Computed properties of ZrTiCrC (P-6m2)

ZrTiCrC was derived from ZrTiMoC (P-6m2; itself made from Ti2AlN by substitution) by replacing Mo by Cr.

How was it computed?
The geometry is from PBEsol (VASP, 520 eV cutoff) under symmetry constraints. Values from the machine-learned potential PET-OMat-S follow a separate relaxation.

Computing times, on virtual CPUs of a shared server
Method | k-points | One run
PBEsol (VASP) | 15×15×3 | 3.3 min on 6 CPUs
PET-OMat-S | n/a | under 1 s on 1 CPU
One run is the wall time to compute the 8-atom cell from scratch, at fixed geometry with those k-points, plus any analysis of its bands, orbitals and charges, which differs between methods.

The density of states is a broadened average over interpolated bands, and can be 20% or more from the value at the Fermi level itself. The formation energy's elemental references include diamond-cubic C. The spins were started parallel, and another order may lie lower.

Where are the atoms?
Hexagonal, P-6m2 (No. 187), with a = 3.093 Å, c = 13.655 Å
C 2g (0, 0, 0.2336)
Ti 2h (1/3, 2/3, 0.1515)
Zr 2i (2/3, 1/3, 0.3373)
Cr 1d (1/3, 2/3, 1/2), 1e (2/3, 1/3, 0)

What is known of its stability?
At 0 K, PET-OMat-S finds no imaginary vibration in a supercell of 32 atoms.

What does the calculation predict?
Property | PBEsol | PET-OMat-S
Formation energy (eV/atom) | −0.154 | −0.169
Spin moment per atom (μB) | 0.55 | n/a
Volume per atom (Å³) | 14.14 | 14.52
Bulk modulus (GPa) | n/a | 119
Density of states at E_F (states/eV per atom) | 0.67 | n/a

It has no band gap in PBEsol, and the states at the Fermi level are mainly Cr d and Ti d.